Relaxed structures: MgZn2Se3

In MgZn2Se3, every Se atom was replaced by O, S or Te. Each began in the structure of MgZn2Se3, and the atoms and the lattice relaxed within its symmetry.

MgZn2Se3 (Imm2), relaxed in r2SCAN (our DFT code):
{"group": "Imm2", "cell": {"a": 4.066, "b": 12.221, "c": 5.77}, "sites": [["Mg", "2b", 0, 0.5, 0.9994], ["Se", "2a", 0, 0, 0.2328], ["Se", "4d", 0, 0.3284, 0.2582], ["Zn", "4d", 0, 0.1686, 0.0007]]}

MgZn2Se3 (Imm2), relaxed in AM05 (VASP):
{"group": "Imm2", "cell": {"a": 4.061, "b": 12.215, "c": 5.769}, "sites": [["Mg", "2b", 0, 0.5, 0.9996], ["Se", "2a", 0, 0, 0.2309], ["Se", "4d", 0, 0.3279, 0.2591], ["Zn", "4d", 0, 0.1687, 0.0006]]}

MgZn2Se3 (Imm2), relaxed in r2SCAN+D3(BJ)-ATM (our DFT code):
{"group": "Imm2", "cell": {"a": 4.049, "b": 12.171, "c": 5.747}, "sites": [["Mg", "2b", 0, 0.5, 0.0004], ["Se", "2a", 0, 0, 0.767], ["Se", "4d", 0, 0.3285, 0.7419], ["Zn", "4d", 0, 0.1686, 0.9994]]}

MgZn2O3 (Imm2), relaxed in AM05 (VASP):
{"group": "Imm2", "cell": {"a": 3.243, "b": 9.691, "c": 4.545}, "sites": [["Mg", "2b", 0, 0.5, 0.9968], ["O", "2a", 0, 0, 0.2523], ["O", "4d", 0, 0.3342, 0.2495], ["Zn", "4d", 0, 0.1666, 0.001]]}

MgZn2O3 (Imm2), relaxed in r2SCAN+D3(BJ)-ATM (our DFT code):
{"group": "Imm2", "cell": {"a": 3.223, "b": 9.639, "c": 4.524}, "sites": [["Mg", "2b", 0, 0.5, 0.9971], ["O", "2a", 0, 0, 0.2529], ["O", "4d", 0, 0.3345, 0.249], ["Zn", "4d", 0, 0.1667, 0.001]]}

MgZn2S3 (Imm2), relaxed in r2SCAN (our DFT code):
{"group": "Imm2", "cell": {"a": 3.87, "b": 11.629, "c": 5.488}, "sites": [["Mg", "2b", 0, 0.5, 0.9996], ["S", "2a", 0, 0, 0.2331], ["S", "4d", 0, 0.3284, 0.2581], ["Zn", "4d", 0, 0.1685, 0.0006]]}

MgZn2S3 (Imm2), relaxed in AM05 (VASP):
{"group": "Imm2", "cell": {"a": 3.862, "b": 11.61, "c": 5.482}, "sites": [["Mg", "2b", 0, 0.5, 0.0003], ["S", "2a", 0, 0, 0.7689], ["S", "4d", 0, 0.3279, 0.741], ["Zn", "4d", 0, 0.1686, 0.9994]]}

MgZn2S3 (Imm2), relaxed in r2SCAN+D3(BJ)-ATM (our DFT code):
{"group": "Imm2", "cell": {"a": 3.854, "b": 11.585, "c": 5.468}, "sites": [["Mg", "2b", 0, 0.5, 0.9998], ["S", "2a", 0, 0, 0.2333], ["S", "4d", 0, 0.3285, 0.258], ["Zn", "4d", 0, 0.1684, 0.0005]]}

MgZn2Te3 (Imm2), relaxed in r2SCAN (our DFT code):
{"group": "Imm2", "cell": {"a": 4.393, "b": 13.224, "c": 6.252}, "sites": [["Mg", "2b", 0, 0.5, 0.0001], ["Te", "2a", 0, 0, 0.2299], ["Te", "4d", 0, 0.3275, 0.2594], ["Zn", "4d", 0, 0.1689, 0.0006]]}

MgZn2Te3 (Imm2), relaxed in AM05 (VASP):
{"group": "Imm2", "cell": {"a": 4.38, "b": 13.194, "c": 6.24}, "sites": [["Mg", "2b", 0, 0.5, 0.0005], ["Te", "2a", 0, 0, 0.2279], ["Te", "4d", 0, 0.3269, 0.2603], ["Zn", "4d", 0, 0.169, 0.0005]]}

MgZn2Te3 (Imm2), relaxed in r2SCAN+D3(BJ)-ATM (our DFT code):
{"group": "Imm2", "cell": {"a": 4.371, "b": 13.162, "c": 6.224}, "sites": [["Mg", "2b", 0, 0.5, 0.0004], ["Te", "2a", 0, 0, 0.23], ["Te", "4d", 0, 0.3275, 0.2594], ["Zn", "4d", 0, 0.1689, 0.0004]]}

MgZn2S3 (Imm2), held on the lattice of MgZn2Se3, relaxed in r2SCAN (our DFT code):
{"group": "Imm2", "cell": {"a": 4.066, "b": 12.222, "c": 5.77}, "sites": [["Mg", "2b", 0, 0.5, 0.9969], ["S", "2a", 0, 0, 0.2321], ["S", "4d", 0, 0.3281, 0.2584], ["Zn", "4d", 0, 0.1689, 0.002]]}

MgZn2S3 (Imm2), held on the lattice of MgZn2Se3, relaxed in PBEsol (our DFT code):
{"group": "Imm2", "cell": {"a": 4.045, "b": 12.169, "c": 5.749}, "sites": [["Mg", "2b", 0, 0.5, 0.003], ["S", "2a", 0, 0, 0.7708], ["S", "4d", 0, 0.3272, 0.7402], ["Zn", "4d", 0, 0.169, 0.998]]}

MgZn2S3 (Imm2), held on the lattice of MgZn2Se3, relaxed in AM05 (VASP):
{"group": "Imm2", "cell": {"a": 4.061, "b": 12.215, "c": 5.769}, "sites": [["Mg", "2b", 0, 0.5, 0.0033], ["S", "2a", 0, 0, 0.7699], ["S", "4d", 0, 0.3275, 0.7406], ["Zn", "4d", 0, 0.169, 0.9978]]}

MgZn2S3 (Imm2), held on the lattice of MgZn2Se3, relaxed in r2SCAN+D3(BJ)-ATM (our DFT code):
{"group": "Imm2", "cell": {"a": 4.049, "b": 12.172, "c": 5.747}, "sites": [["Mg", "2b", 0, 0.5, 0.9972], ["S", "2a", 0, 0, 0.2322], ["S", "4d", 0, 0.3281, 0.2584], ["Zn", "4d", 0, 0.1688, 0.0019]]}
